Tl2MnF6 (P42/mnm)

The starting structure is that of Li2TiF6 (P42/mnm), with Ti replaced by Mn, and Li replaced by Tl.

VASP relaxed the atoms and the lattice in PBE+U, with PBE PAW potentials (F, Mn_pv, Tl_d), a 520 eV cutoff, Gaussian smearing of 0.05 eV, U = 3.9 eV on Mn d and 4×4×2 k-points along the computed cell's own vectors. r2SCAN was run once at that geometry, with no U, from the same starting spins. The spins are collinear and spin–orbit coupling is left out, so no moment has an orbital part. An atom's moment is the part within a sphere round it, so the atoms' moments needn't add up to the cell's. In a test, such moments on V to Ni lay typically 0.2 to 0.4 μB from measured ordered moments. In a test, a search of spin orders like the one below ended with antiparallel spins for three in four known antiferromagnets, and with parallel ones for seven in eight ferromagnets.

Computing times, on virtual CPUs of a shared Intel Xeon server
Method | k-points | Work | Runs | Total CPU time
PBE+U (VASP) | 4×4×2 | 1 cell of 18 atoms, relaxed | 6 | 2.9 h
r2SCAN (VASP) | 4×4×2 | 1 cell of 18 atoms, fixed geometry | 1 | 91 min
A total includes any relaxation, mostly from another method's geometry, and further runs for band edges, spin states, other properties or references, whose cells and meshes can differ.

A machine-learned potential finds that the relaxed structure, once disturbed, distorts and gains about 50 meV per atom or more. In a metal, r2SCAN tends to overstate moments. The PBE+U formation energy is against the pure elements, each relaxed by the same method but with no U on Mn. It includes the fitted corrections of Wang et al. (2021) that the Materials Project uses: −0.462 eV for each F and −1.668 eV for each Mn. In a test on known compounds, such values lay typically 0.05 eV per atom from measured enthalpies, and over 0.18 in one case of ten. It doesn't show whether the crystal is stable against other compounds.

The crystal is tetragonal (P42/mnm). Its 18-atom cell in extended XYZ format, in Å:
18
Lattice="5.4485 0 0 0 5.4485 0 0 0 10.5722" pbc="T T T"
F 1.285 4.163 5.286
F 3.719 3.719 6.88
F 1.439 1.439 0
F 4.009 4.009 0
F 4.163 1.285 5.286
F 0.995 4.454 8.978
F 1.73 1.73 3.692
F 3.719 3.719 3.692
F 4.454 0.995 8.978
F 4.454 0.995 1.594
F 0.995 4.454 1.594
F 1.73 1.73 6.88
Mn 0 0 0
Mn 2.724 2.724 5.286
Tl 0 0 3.591
Tl 2.724 2.724 8.878
Tl 2.724 2.724 1.695
Tl 0 0 6.981

Spin moments in μB, in the same order of atoms:
PBE+U: −0.04 −0.02 −0.04 −0.04 −0.04 −0.02 −0.02 −0.02 −0.02 −0.02 −0.02 −0.02 4.47 4.47 −0.08 −0.08 −0.08 −0.08
r2SCAN: −0.04 −0.03 −0.04 −0.04 −0.04 −0.03 −0.03 −0.03 −0.03 −0.03 −0.03 −0.03 4.25 4.25 −0.14 −0.14 −0.14 −0.14

Net spin moment of the 18-atom cell: PBE+U gives 8.59 μB, r2SCAN gives 7.80 μB
Formation energy: PBE+U gives −2.330 eV/atom
Volume: PBE+U gives 17.44 Å³ per atom

In PBE+U the state given has parallel spins, and no gap or one of under 0.1 eV. Its spins started with sizes of 5 μB on Mn. The crystal was first relaxed from a start with parallel spins, and one other pattern of signs was then tried at that geometry. The first state is the one given. The other had antiparallel spins that cancel, and lay 8 meV per atom of Mn above it. So small a difference leaves the true order open. The relaxation kept the symmetry of the atoms and their starting spins. Any distortions of under 0.02 Å were then averaged out. r2SCAN reached another spin state than PBE+U did.